Relaxed structures: KInSe2

In KInSe2, every In atom was replaced by Al or Ga. Each began in the structure of KInSe2, and the atoms and the lattice relaxed within its symmetry.

KInSe2 (I-42d), unstable to distortion according to a learned potential, relaxed in HSE06 (VASP):
{"group": "I-42d", "cell": {"a": 7.494, "c": 9.546}, "sites": [["In", "4b", 0, 0, 0.5], ["K", "4a", 0, 0, 0], ["Se", "8d", 0.1778, 0.75, 0.625]]}

KInSe2 (I-42d), unstable to distortion according to a learned potential, relaxed in LDA (VASP) (doubtful: it relaxed to a cell whose proportions differ from the given one's by over 8%):
{"group": "I-42d", "cell": {"a": 7.443, "c": 8.721}, "sites": [["In", "4b", 0, 0, 0.5], ["K", "4a", 0, 0, 0], ["Se", "8d", 0.1863, 0.75, 0.625]]}

KInSe2 (I-42d), unstable to distortion according to a learned potential, relaxed in vdW-DF3-opt1 (Quantum ESPRESSO) (doubtful: it relaxed to a cell whose proportions differ from the given one's by over 8%):
{"group": "I-42d", "cell": {"a": 7.554, "c": 8.765}, "sites": [["In", "4b", 0, 0, 0.5], ["K", "4a", 0, 0, 0], ["Se", "8d", 0.1853, 0.75, 0.625]]}

KAlSe2 (I-42d), relaxed in PBEsol (GPAW):
{"group": "I-42d", "cell": {"a": 7.207, "c": 8.663}, "sites": [["Al", "4b", 0, 0, 0.5], ["K", "4a", 0, 0, 0], ["Se", "8d", 0.1605, 0.75, 0.625]]}

KAlSe2 (I-42d), relaxed in LDA (VASP):
{"group": "I-42d", "cell": {"a": 7.144, "c": 8.408}, "sites": [["Al", "4b", 0, 0, 0.5], ["K", "4a", 0, 0, 0], ["Se", "8d", 0.164, 0.75, 0.625]]}

KAlSe2 (I-42d), relaxed in vdW-DF3-opt1 (Quantum ESPRESSO):
{"group": "I-42d", "cell": {"a": 7.223, "c": 8.497}, "sites": [["Al", "4b", 0, 0, 0.5], ["K", "4a", 0, 0, 0], ["Se", "8d", 0.1622, 0.75, 0.625]]}

KGaSe2 (I-42d), relaxed in LDA (VASP):
{"group": "I-42d", "cell": {"a": 7.181, "c": 8.331}, "sites": [["Ga", "4b", 0, 0, 0.5], ["K", "4a", 0, 0, 0], ["Se", "8d", 0.1654, 0.75, 0.625]]}

KGaSe2 (I-42d), relaxed in vdW-DF3-opt1 (Quantum ESPRESSO):
{"group": "I-42d", "cell": {"a": 7.282, "c": 8.405}, "sites": [["Ga", "4b", 0, 0, 0.5], ["K", "4a", 0, 0, 0], ["Se", "8d", 0.1648, 0.75, 0.625]]}

KGaSe2 (I-42d), held on the lattice of KInSe2, relaxed in HSE06 (VASP):
{"group": "I-42d", "cell": {"a": 7.494, "c": 9.545}, "sites": [["Ga", "4b", 0, 0, 0.5], ["K", "4a", 0, 0, 0], ["Se", "8d", 0.1444, 0.75, 0.625]]}

KGaSe2 (I-42d), held on the lattice of KInSe2, relaxed in PBEsol (GPAW):
{"group": "I-42d", "cell": {"a": 7.505, "c": 9.017}, "sites": [["Ga", "4b", 0, 0, 0.5], ["K", "4a", 0, 0, 0], ["Se", "8d", 0.1507, 0.75, 0.625]]}

KGaSe2 (I-42d), held on the lattice of KInSe2, relaxed in r2SCAN (VASP):
{"group": "I-42d", "cell": {"a": 7.552, "c": 9.182}, "sites": [["Ga", "4b", 0, 0, 0.5], ["K", "4a", 0, 0, 0], ["Se", "8d", 0.1453, 0.75, 0.625]]}

KGaSe2 (I-42d), held on the lattice of KInSe2, relaxed in LDA (VASP) (doubtful: it relaxed to a cell whose proportions differ from the given one's by over 8%):
{"group": "I-42d", "cell": {"a": 7.443, "c": 8.722}, "sites": [["Ga", "4b", 0, 0, 0.5], ["K", "4a", 0, 0, 0], ["Se", "8d", 0.1521, 0.75, 0.625]]}

KGaSe2 (I-42d), held on the lattice of KInSe2, relaxed in vdW-DF3-opt1 (Quantum ESPRESSO) (doubtful: it relaxed to a cell whose proportions differ from the given one's by over 8%):
{"group": "I-42d", "cell": {"a": 7.553, "c": 8.766}, "sites": [["Ga", "4b", 0, 0, 0.5], ["K", "4a", 0, 0, 0], ["Se", "8d", 0.152, 0.75, 0.625]]}
